Crystal record: Cd2Co4P3Br3 (P321)

Cd2Co4P3Br3 was derived from Co2PBr (P-6m2; itself made from CrTe by substitution) by replacing 33.3% of the Co by Cd in an ordered pattern.

Method
VASP relaxed the cell in r2SCAN, with PBE PAW potentials (P, Co, Br, Cd), a 450 eV cutoff, Gaussian smearing of 0.1 eV. A copy was also relaxed with PBEsol (VASP) and the machine-learned potential PET-OMat-S.

Computing times, on virtual CPUs of a shared Intel Xeon server
Method | k-points | One run
r2SCAN (VASP) | 7×7×6 | not given
r2SCAN (GPAW) | 7×7×6 | 5.9 min on 8 CPUs
PBEsol (VASP) | 7×7×6 | not given
LAK (VASP) | 7×7×6 | not given
PET-OMat-S | n/a | under 1 s on 1 CPU
One run is the wall time to compute the 12-atom cell from scratch, at fixed geometry with those k-points, plus any analysis of its bands, orbitals and charges, which differs between methods.

An atom moved by 0.8 Å as the cell relaxed, so its bonds may not be those that it was built with. A machine-learned potential finds that this structure, once disturbed, distorts and gains at least 243 meV per atom. The properties listed below are for a state with no moment on Co. The formation energy's elemental references include the Br2 molecule and orthorhombic P. The density of states is a broadened average over interpolated bands, and can be 20% or more from the value at the Fermi level itself.

Structure
The crystal is trigonal (P321). Its primitive cell in extended XYZ format, in Å:
12
Lattice="0 6.1429 0 -5.3199 -3.0714 0 0 0 7.1828" pbc="T T T"
P -3.394 4.007 0
P -1.773 1.2 0
P -0.153 4.007 0
Cd 0 0 5.132
Cd -3.547 0 2.051
Co -3.547 0 6.76
Co -1.773 3.071 5.999
Co 0 0 0.423
Co -1.773 3.071 1.184
Br -0.167 2.144 3.591
Br -3.38 2.144 3.591
Br -1.773 4.927 3.591

Properties
Property | Method and value
Formation energy (eV/atom) | r2SCAN gives −0.101, PBEsol gives −0.115, PET-OMat-S gives −0.122
Volume per atom (Å³) | r2SCAN gives 19.56, PBEsol gives 18.42, PET-OMat-S gives 20.11
Density of states within 0.4 eV of E_F (states/eV per atom) | r2SCAN gives 0.66, PBEsol gives 0.73

It has no band gap in r2SCAN, and the states at the Fermi level are mainly Co d.

Stability
At 0 K, PET-OMat-S finds it unstable, with imaginary vibration at the zone centre (down to 72i cm⁻¹).